Relaxed structures: Sb2S3

In a sheet of Sb2S3, every S atom was replaced by Se or Te. Each began in the structure of Sb2S3, and the atoms and the in-plane lattice relaxed within its symmetry.

A sheet of Sb2Se3, held on the lattice of Sb2S3, relaxed in PBE (ABINIT):
10
Lattice="3.8666 0 0 0 11.0474 0 0 0 17.7193" pbc="T T F"
Se 2.9 7.663 6.008
Sb 0.967 6.003 7.067
Se 0.967 10.857 7.056
Sb 2.9 9.373 8.219
Se 2.9 3.908 8.326
Se 0.967 7.139 9.393
Sb 0.967 1.674 9.5
Se 2.9 0.191 10.663
Sb 2.9 5.044 10.652
Se 0.967 3.385 11.711
